Crystal record: Mg2HgZnSeS3 (Cm)

This crystal was modelled from Mg2HgZnSe4 (I-42m) by replacing 75% of the Se by S in an ordered pattern.

Method
We optimised the atoms and lattice with plane-wave PBEsol in VASP, keeping the symmetry. For comparison we relaxed it with the hybrid HSE06 (VASP) and the machine-learned potential PET-OMat-S.

Computing times, on virtual CPUs of a shared AMD EPYC server
Method | k-points | One run
PBEsol (VASP) | 6×6×6 | 5 min on 1 CPU
HSEsol (VASP) | 3×3×3 | 4.2 min on 16 CPUs
HSE06 (VASP) | 3×3×3 | 4.2 min on 16 CPUs
PET-OMat-S | n/a | under 1 s on 1 CPU
One run is the wall time to compute the 8-atom cell from scratch, at fixed geometry with those k-points, plus any analysis of its bands, orbitals and charges, which differs between methods. Semilocal runs correct the energies, forces and stresses of HSEsol (VASP) and HSE06 (VASP) for a coarse k-mesh, and a single run's time leaves them out.

Spin-orbit coupling is left out of the properties listed below, though the crystal holds Hg. The formation energy's elemental references include the S8 molecule. The HSE06 k-mesh is coarse, which can put its gap about 0.05 eV off.

Structure
The crystal is monoclinic (Cm). Its primitive cell in POSCAR format:
Mg2HgZnSeS3
1.0
-2.8518 2.8749 5.6222
2.8749 -2.8518 5.6222
2.8593 2.8593 -5.6105
Mg Zn S Se Hg
2 1 3 1 1
Direct
0.2646 0.7469 0.5039
0.7469 0.2646 0.5039
0.4867 0.4867 0.9836
0.141 0.6086 0.0007
0.3907 0.3907 0.5338
0.6086 0.141 0.0007
0.8568 0.8568 0.4625
0.0048 0.0048 0.0107

Properties
Band gap (eV): PBEsol gives 1.49, HSE06 gives 2.56
Formation energy (eV/atom): PBEsol gives −0.911, HSE06 gives −1.039, PET-OMat-S gives −0.911
Volume per atom (Å³): PBEsol gives 23.11, HSE06 gives 23.50, PET-OMat-S gives 24.08
Bulk modulus (GPa): PBEsol gives 60, PET-OMat-S gives 54
Harmonic-mean electron mass (m_e): PBEsol gives 0.166, HSE06 gives 0.202
Harmonic-mean hole mass (m_e): PBEsol gives 0.39, HSE06 gives 0.47

In PBEsol the gap is direct; the valence edge is mainly S p and Se p.

Stability
At 0 K, PBEsol finds no imaginary vibration at the zone centre. Its PBEsol energy of mixing from Mg2HgZnSe4 and Mg2HgZnS4 in the I-42m structure is +3 meV/atom.